Relaxed structures: LaYRu4Sb4

A uniaxial stress strained LaYRu4Sb4 along [001]. Positive strain is tensile. Indices refer to the conventional cell of the ordered crystal (C2/m). On the tetragonal axes of the simpler crystal in which Y and La aren't told apart, [001] is of the type <100>. The atoms and the rest of the lattice relaxed, so that the only stress is the imposed one.

LaYRu4Sb4 (C2/m), -0.75% uniaxial strain along [001], relaxed in PBE (VASP):
{"group": "C2/m", "cell": {"a": 11.934, "b": 4.453, "c": 8.801, "beta": 111.65}, "sites": [["La", "2a", 0, 0, 0], ["Ru", "4i", 0.2472, 0, 0.8725], ["Ru", "4i", 0.2489, 0, 0.3754], ["Sb", "4i", 0.1304, 0.5, 0.3159], ["Sb", "4i", 0.1311, 0.5, 0.8149], ["Y", "2c", 0, 0, 0.5]]}

LaYRu4Sb4 (C2/m), +0.75% uniaxial strain along [001], relaxed in PBE (VASP):
{"group": "C2/m", "cell": {"a": 11.924, "b": 4.421, "c": 8.934, "beta": 112.03}, "sites": [["La", "2a", 0, 0, 0], ["Ru", "4i", 0.2471, 0.5, 0.6228], ["Ru", "4i", 0.2497, 0.5, 0.1257], ["Sb", "4i", 0.131, 0.5, 0.8151], ["Sb", "4i", 0.1311, 0.5, 0.3159], ["Y", "2c", 0, 0, 0.5]]}

LaYRu4Sb4 (C2/m), +1.5% uniaxial strain along [001], relaxed in PBE (VASP):
{"group": "C2/m", "cell": {"a": 11.923, "b": 4.405, "c": 9.0, "beta": 112.23}, "sites": [["La", "2a", 0, 0, 0], ["Ru", "4i", 0.2451, 0.5, 0.622], ["Ru", "4i", 0.2484, 0.5, 0.1249], ["Sb", "4i", 0.1309, 0.5, 0.8152], ["Sb", "4i", 0.1315, 0.5, 0.3159], ["Y", "2c", 0, 0, 0.5]]}

LaYRu4Sb4 (C2/m), +1.5% uniaxial strain along [001], other dimensions held, relaxed in PBE (VASP):
{"group": "C2/m", "cell": {"a": 11.953, "b": 4.437, "c": 9.0, "beta": 112.14}, "sites": [["La", "2a", 0, 0, 0], ["Ru", "4i", 0.2463, 0.5, 0.6225], ["Ru", "4i", 0.2495, 0.5, 0.1255], ["Sb", "4i", 0.1314, 0.5, 0.8155], ["Sb", "4i", 0.1319, 0.5, 0.3161], ["Y", "2c", 0, 0, 0.5]]}
